Relaxed structures: Sb2SnTeSe4

In Sb2SnTeSe4, every Sb atom was replaced by Sc, As or Bi. Each began in the structure of Sb2SnTeSe4, and the atoms and the lattice relaxed within its symmetry.

Sb2SnTeSe4 (P1), relaxed in PBEsol (VASP):
8
Lattice="6.9255 0.0541 -0.023 -1.769 6.1484 -0.2235 -0.4168 -3.4353 6.2588" pbc="T T T"
Se 2.221 0.224 1.287
Se 3.83 4.63 1.332
Sb -0.842 3.562 2.246
Se 5.216 1.57 3.695
Te 1.425 -0.704 4.569
Sb 1.24 3.227 4.995
Se 5.058 -1.438 5.867
Sn 4.776 2.66 5.977

Sb2SnTeSe4 (P1), relaxed in r2SCAN (VASP):
8
Lattice="6.9992 0.0533 0.1338 -1.7974 6.6064 -0.1788 -0.2773 -3.5985 6.4058" pbc="T T T"
Sn 5.201 6.545 -0.037
Se 2.237 0.228 1.184
Se 3.98 5.013 1.627
Sb -0.816 3.883 2.394
Se 5.182 1.983 4.007
Te 1.676 -0.847 4.594
Sb 1.459 3.597 5.17
Se 5.197 -1.61 6.344

Sc2SnTeSe4 (P1), relaxed in r2SCAN (VASP):
8
Lattice="7.9015 -0.5523 -0.3911 -2.5316 5.1519 -0.8294 -0.4972 -3.4427 7.243" pbc="T T T"
Se 2.178 -0.059 1.196
Se 4.046 3.484 1.17
Sc -1.386 3.173 1.733
Se -1.222 1.06 3.411
Te 1.677 -1.031 5.254
Sc 0.474 1.632 5.455
Sn 4.511 0.376 5.739
Se 5.315 -2.305 6.495

As2SnTeSe4 (P1), relaxed in r2SCAN (VASP):
8
Lattice="6.7761 -0.0335 -0.1382 -1.8014 6.453 -0.0251 -0.4721 -3.4343 6.1958" pbc="T T T"
Se 2.32 0.233 1.089
Se 3.739 4.753 1.46
As -1.022 3.79 2.512
Se 4.807 1.907 3.654
Te 1.41 -0.836 4.354
As 2.936 -2.804 5.14
Se 4.832 -1.526 5.867
Sn -2.236 2.888 6.169

As2SnTeSe4 (P1), held on the lattice of Sb2SnTeSe4, relaxed in PBEsol (VASP):
8
Lattice="6.9269 0.0579 -0.0233 -1.7659 6.1483 -0.2233 -0.419 -3.436 6.256" pbc="T T T"
Se 2.288 0.257 1.168
Se 3.966 4.63 1.438
As -0.917 3.542 2.313
Se 5.208 1.681 3.597
Te 1.45 -0.856 4.459
As 2.995 -2.824 5.28
Se 4.921 -1.493 5.963
Sn -2.136 2.605 5.982

As2SnTeSe4 (P1), held on the lattice of Sb2SnTeSe4, relaxed in r2SCAN (VASP):
8
Lattice="6.9989 0.0637 0.1417 -1.7881 6.6036 -0.1814 -0.2754 -3.5997 6.4037" pbc="T T T"
Sn 5.2 6.55 -0.038
Se 2.267 0.317 1.08
Se 4.131 5.051 1.787
As -0.869 3.855 2.474
Se 5.2 2.085 3.94
Te 1.752 -1.006 4.463
As 3.226 -2.957 5.42
Se 5.05 -1.674 6.355
